Relaxed structures: In4AlPAs4

One point defect at a time was put into In4AlPAs4: As vacancy (site 4 of 4); Al-on-In antisite (site 4 of 4); Ar interstitial. The perfect cell has 30 atoms. Its lattice was held, and the atoms relaxed.

A neutral As vacancy (site 4 of 4) in In4AlPAs4 (Cm), 30-atom cell, relaxed in r2SCAN (VASP):
29
Lattice="-4.8845 -8.0805 -0.0024 -8.5358 4.0366 -0.0024 4.8963 1.4754 -9.0071" pbc="T T T"
In -1.121 -0.338 -7.65
In 0.07 -4.395 -7.57
In -2.369 3.702 -7.57
P 1.31 0.395 -7.06
P -4.802 -3.692 -6.998
P -6.042 0.424 -6.998
Al -4.694 -1.414 -6.313
Al -3.589 -5.565 -5.848
Al -6.066 2.656 -5.848
As -2.562 -0.772 -5.434
As -1.217 -4.935 -5.326
As -3.741 3.441 -5.326
In -1.295 -2.642 -4.061
In -2.539 1.486 -4.061
As -4.879 -5.896 -3.777
In -7.99 -2.408 -3.763
As -7.324 2.218 -3.777
In -5.194 -3.573 -2.501
In -6.303 0.108 -2.501
In -12.129 -3.655 -2.344
As -2.627 -2.949 -1.792
As -3.819 1.007 -1.792
As -9.68 -2.917 -1.729
In -2.456 -0.74 -0.369
In -8.589 -4.851 -0.329
In -9.839 -0.702 -0.329
As -6.076 -4.063 -0.016
As -13.347 -4.022 -0.031
As -7.31 0.03 -0.016

A neutral As vacancy (site 4 of 4) in In4AlPAs4 (Cm), 30-atom cell, relaxed in PBEsol (GPAW):
29
Lattice="-4.8616 -8.0548 0.0001 -8.5025 4.0279 0.0001 4.8789 1.4701 -8.9634" pbc="T T T"
In -1.126 -0.339 -7.613
In 0.074 -4.374 -7.537
In -2.355 3.686 -7.537
P -4.782 -3.691 -6.963
P -6.025 0.434 -6.963
P 1.297 0.391 -7.039
Al -4.699 -1.416 -6.24
Al -3.568 -5.553 -5.821
Al -6.042 2.657 -5.821
As -2.54 -0.765 -5.395
As -1.189 -4.927 -5.292
As -3.713 3.45 -5.292
In -1.286 -2.638 -4.036
In -2.529 1.488 -4.036
As -4.861 -5.868 -3.743
In -7.929 -2.389 -3.746
As -7.294 2.205 -3.743
In -5.174 -3.539 -2.499
In -6.268 0.091 -2.499
In -12.073 -3.638 -2.331
As -2.62 -2.943 -1.779
As -3.81 1.005 -1.779
As -9.629 -2.901 -1.73
In -2.442 -0.736 -0.37
In -8.56 -4.829 -0.318
In -9.803 -0.704 -0.318
As -13.285 -4.003 -0.026
As -6.054 -4.048 -0.026
As -7.283 0.029 -0.026

A neutral Al-on-In antisite (site 4 of 4) in In4AlPAs4 (Cm), 30-atom cell, relaxed in r2SCAN (VASP):
30
Lattice="-4.8845 -8.0805 -0.0024 -8.5358 4.0366 -0.0024 4.8963 1.4754 -9.0071" pbc="T T T"
In -1.118 -0.325 -7.659
In -2.328 3.692 -7.659
In 0.122 -4.369 -7.62
P -4.823 -3.643 -7.015
P -5.994 0.397 -7.049
P 1.286 0.375 -7.013
Al -3.698 -5.52 -5.906
Al -4.892 -1.458 -5.886
Al -6.1 2.551 -5.886
As -1.365 -4.817 -5.464
As -2.554 -0.775 -5.471
As -3.774 3.274 -5.471
In -8.556 -2.565 -4.075
In -1.23 -2.587 -4.073
In -2.521 1.443 -4.056
As -4.881 -5.877 -3.77
As -6.063 -1.706 -3.711
As -7.213 2.112 -3.711
In -4.887 -3.65 -2.346
In 1.228 0.345 -2.344
Al -6.09 0.368 -2.337
As -3.787 1.062 -1.756
As -9.745 -2.941 -1.749
As -2.429 -2.93 -1.747
In -8.583 -4.805 -0.31
In -9.735 -0.73 -0.331
In -2.49 -0.734 -0.308
As -7.2 0.033 -0.143
As -13.391 -4.022 -0.026
As -6.065 -4.044 -0.024

A neutral Al-on-In antisite (site 4 of 4) in In4AlPAs4 (Cm), 30-atom cell, relaxed in PBEsol (GPAW):
30
Lattice="-4.8616 -8.0548 0.0001 -8.5025 4.0279 0.0001 4.8789 1.4701 -8.9634" pbc="T T T"
In 0.128 -4.355 -7.582
In -1.109 -0.323 -7.619
In -2.317 3.684 -7.619
P -4.801 -3.631 -6.987
P -5.97 0.398 -7.018
P 1.281 0.373 -6.987
Al -3.681 -5.502 -5.882
Al -4.871 -1.454 -5.862
Al -6.077 2.548 -5.862
As -1.347 -4.799 -5.435
As -2.533 -0.769 -5.44
As -3.749 3.269 -5.44
In -8.519 -2.555 -4.051
In -1.224 -2.578 -4.051
In -2.51 1.44 -4.033
As -4.861 -5.858 -3.742
As -6.039 -1.708 -3.687
As -7.191 2.115 -3.687
In -4.866 -3.639 -2.331
In 1.223 0.345 -2.331
Al -6.067 0.369 -2.32
As -9.703 -2.929 -1.736
As -2.417 -2.92 -1.736
As -3.763 1.063 -1.741
In -8.545 -4.786 -0.305
In -9.698 -0.726 -0.326
In -2.478 -0.732 -0.305
As -7.177 0.034 -0.128
As -13.335 -4.005 -0.019
As -6.039 -4.029 -0.019

A neutral Ar interstitial in In4AlPAs4 (Cm), 30-atom cell, relaxed in r2SCAN (VASP):
31
Lattice="-4.8845 -8.0805 -0.0024 -8.5358 4.0366 -0.0024 4.8963 1.4754 -9.0071" pbc="T T T"
In 0.15 -4.372 -7.638
In -1.173 -0.354 -7.628
In -2.29 3.727 -7.638
P -4.802 -3.647 -7.015
P -6.018 0.386 -7.015
P 1.209 0.364 -6.955
Al -3.717 -5.511 -5.908
Al -4.904 -1.478 -5.923
Al -6.143 2.54 -5.908
As -1.362 -4.929 -5.547
As -2.619 -0.789 -5.483
As -3.858 3.356 -5.547
In -1.305 -2.762 -4.169
In -2.614 1.581 -4.169
In -8.522 -2.568 -4.085
As -4.861 -5.833 -3.798
As -6.04 -1.82 -3.775
As -7.274 2.176 -3.798
Ar -1.232 -0.371 -2.699
In -11.975 -3.608 -2.363
In -4.891 -3.687 -2.329
In -6.114 0.371 -2.329
As -2.465 -2.992 -1.706
As -9.588 -2.889 -1.714
As -3.707 1.132 -1.706
In -8.549 -4.8 -0.265
In -9.778 -0.722 -0.265
In -2.507 -0.756 -0.163
As -13.3 -4.008 -0.005
As -6.051 -4.045 -0.004
As -7.278 0.029 -0.004

A neutral Ar interstitial in In4AlPAs4 (Cm), 30-atom cell, relaxed in PBEsol (GPAW):
31
Lattice="-4.8616 -8.0548 0.0001 -8.5025 4.0279 0.0001 4.8789 1.4701 -8.9634" pbc="T T T"
In 0.157 -4.36 -7.605
In -1.17 -0.353 -7.592
In -2.277 3.721 -7.605
P -4.78 -3.634 -6.984
P -5.992 0.388 -6.984
P 1.195 0.36 -6.918
Al -3.704 -5.494 -5.877
Al -4.881 -1.471 -5.898
Al -6.122 2.533 -5.877
As -1.343 -4.922 -5.524
As -3.838 3.36 -5.524
As -2.594 -0.782 -5.446
In -1.297 -2.76 -4.152
In -2.606 1.583 -4.152
In -8.48 -2.555 -4.055
As -4.847 -5.822 -3.764
As -7.257 2.175 -3.764
As -6.009 -1.811 -3.744
Ar -1.229 -0.37 -2.683
In -4.867 -3.676 -2.313
In -11.917 -3.591 -2.346
In -6.087 0.375 -2.313
As -2.449 -2.971 -1.7
As -9.538 -2.874 -1.694
As -3.683 1.124 -1.7
In -8.512 -4.79 -0.261
In -9.741 -0.711 -0.261
In -2.499 -0.753 -0.152
As -13.249 -3.992 -0.01
As -6.026 -4.032 -0.001
As -7.25 0.032 -0.001
